Relaxed structures: YSc2AlN4

In YSc2AlN4, one Y atom in 4 was replaced by Ti or Zr. All runs used one cell of 32 atoms, in which the atoms and the lattice relaxed.

Ti substituting for Y in YSc2AlN4 (R3m), 1 in 4, relaxed in PBEsol (VASP):
{"group": "R3m", "cell": {"a": 6.291, "c": 30.611}, "sites": [["Al", "3a", 0, 0, 0.4951], ["Al", "9b", 0.172, 0.344, 0.8325], ["N", "3a", 0, 0, 0.128], ["N", "3a", 0, 0, 0.3775], ["N", "3a", 0, 0, 0.6275], ["N", "3a", 0, 0, 0.8664], ["N", "9b", 0.0049, 0.5025, 0.1288], ["N", "9b", 0.0225, 0.5113, 0.8692], ["N", "9b", 0.1679, 0.3358, 0.7103], ["N", "9b", 0.1769, 0.3538, 0.9578], ["Sc", "3a", 0, 0, 0.0018], ["Sc", "3a", 0, 0, 0.7542], ["Sc", "9b", 0.0006, 0.5003, 0.7523], ["Sc", "9b", 0.1671, 0.3342, 0.3354], ["Ti", "3a", 0, 0, 0.2535], ["Y", "9b", 0.0018, 0.5009, 0.2457]]}

Zr substituting for Y in YSc2AlN4 (R3m), 1 in 4, relaxed in PBEsol (VASP):
{"group": "R3m", "cell": {"a": 6.322, "c": 30.731}, "sites": [["Al", "3a", 0, 0, 0.9959], ["Al", "9b", 0.1684, 0.3368, 0.3314], ["N", "3a", 0, 0, 0.1276], ["N", "3a", 0, 0, 0.3664], ["N", "3a", 0, 0, 0.6281], ["N", "3a", 0, 0, 0.8777], ["N", "9b", 0.0031, 0.5016, 0.6287], ["N", "9b", 0.0137, 0.5069, 0.3683], ["N", "9b", 0.1673, 0.3345, 0.2108], ["N", "9b", 0.1718, 0.3437, 0.4591], ["Sc", "3a", 0, 0, 0.2533], ["Sc", "3a", 0, 0, 0.5022], ["Sc", "9b", 0.0005, 0.5003, 0.2525], ["Sc", "9b", 0.1672, 0.3343, 0.8358], ["Y", "9b", 0.0008, 0.5004, 0.7466], ["Zr", "3a", 0, 0, 0.7496]]}
